Relaxed structures: HfCu4Zn

In HfCu4Zn, every Cu atom was replaced by Li, Pd or Au. Each began in the structure of HfCu4Zn, and the atoms and the lattice relaxed within its symmetry.

HfCu4Zn (F-43m), relaxed in PBEsol (VASP):
{"group": "F-43m", "cell": {"a": 6.819}, "sites": [["Cu", "16e", 0.1247, 0.1247, 0.3753], ["Hf", "4a", 0, 0, 0], ["Zn", "4d", 0.25, 0.25, 0.75]]}

HfCu4Zn (F-43m), relaxed in OFR2 (VASP):
{"group": "F-43m", "cell": {"a": 6.811}, "sites": [["Cu", "16e", 0.1246, 0.1246, 0.6246], ["Hf", "4a", 0, 0, 0], ["Zn", "4c", 0.25, 0.25, 0.25]]}

HfCu4Zn (F-43m), relaxed in vdW-DF-C09 (SIESTA):
{"group": "F-43m", "cell": {"a": 6.808}, "sites": [["Cu", "16e", 0.1246, 0.1246, 0.3754], ["Hf", "4a", 0, 0, 0], ["Zn", "4d", 0.25, 0.25, 0.75]]}

HfLi4Zn (F-43m), relaxed in OFR2 (VASP):
{"group": "F-43m", "cell": {"a": 7.228}, "sites": [["Hf", "4a", 0, 0, 0], ["Li", "16e", 0.1241, 0.1241, 0.3759], ["Zn", "4d", 0.25, 0.25, 0.75]]}

HfLi4Zn (F-43m), relaxed in vdW-DF-C09 (SIESTA):
{"group": "F-43m", "cell": {"a": 7.209}, "sites": [["Hf", "4a", 0, 0, 0], ["Li", "16e", 0.1239, 0.1239, 0.6239], ["Zn", "4c", 0.25, 0.25, 0.25]]}

HfPd4Zn (F-43m), unstable to distortion according to a learned potential, relaxed in OFR2 (VASP):
{"group": "F-43m", "cell": {"a": 7.269}, "sites": [["Hf", "4a", 0, 0, 0], ["Pd", "16e", 0.1247, 0.1247, 0.6247], ["Zn", "4c", 0.25, 0.25, 0.25]]}

HfPd4Zn (F-43m), unstable to distortion according to a learned potential, relaxed in vdW-DF-C09 (SIESTA):
{"group": "F-43m", "cell": {"a": 7.266}, "sites": [["Hf", "4a", 0, 0, 0], ["Pd", "16e", 0.1247, 0.1247, 0.6247], ["Zn", "4c", 0.25, 0.25, 0.25]]}

HfAu4Zn (F-43m), unstable to distortion according to a learned potential, relaxed in r2SCAN (GPAW):
{"group": "F-43m", "cell": {"a": 7.669}, "sites": [["Au", "16e", 0.125, 0.125, 0.625], ["Hf", "4a", 0, 0, 0], ["Zn", "4c", 0.25, 0.25, 0.25]]}

HfAu4Zn (F-43m), unstable to distortion according to a learned potential, relaxed in OFR2 (VASP):
{"group": "F-43m", "cell": {"a": 7.582}, "sites": [["Au", "16e", 0.125, 0.125, 0.375], ["Hf", "4a", 0, 0, 0], ["Zn", "4d", 0.25, 0.25, 0.75]]}

HfAu4Zn (F-43m), unstable to distortion according to a learned potential, relaxed in vdW-DF-C09 (SIESTA):
{"group": "F-43m", "cell": {"a": 7.602}, "sites": [["Au", "16e", 0.1249, 0.1249, 0.3751], ["Hf", "4a", 0, 0, 0], ["Zn", "4d", 0.25, 0.25, 0.75]]}

HfAu4Zn (F-43m), held on the lattice of HfCu4Zn, relaxed in PBEsol (VASP):
{"group": "F-43m", "cell": {"a": 6.819}, "sites": [["Au", "16e", 0.1249, 0.1249, 0.6249], ["Hf", "4a", 0, 0, 0], ["Zn", "4c", 0.25, 0.25, 0.25]]}

HfAu4Zn (F-43m), held on the lattice of HfCu4Zn, relaxed in OFR2 (VASP):
{"group": "F-43m", "cell": {"a": 6.811}, "sites": [["Au", "16e", 0.1249, 0.1249, 0.3751], ["Hf", "4a", 0, 0, 0], ["Zn", "4d", 0.25, 0.25, 0.75]]}

HfAu4Zn (F-43m), held on the lattice of HfCu4Zn, relaxed in vdW-DF-C09 (SIESTA):
{"group": "F-43m", "cell": {"a": 6.808}, "sites": [["Au", "16e", 0.1248, 0.1248, 0.3752], ["Hf", "4a", 0, 0, 0], ["Zn", "4d", 0.25, 0.25, 0.75]]}
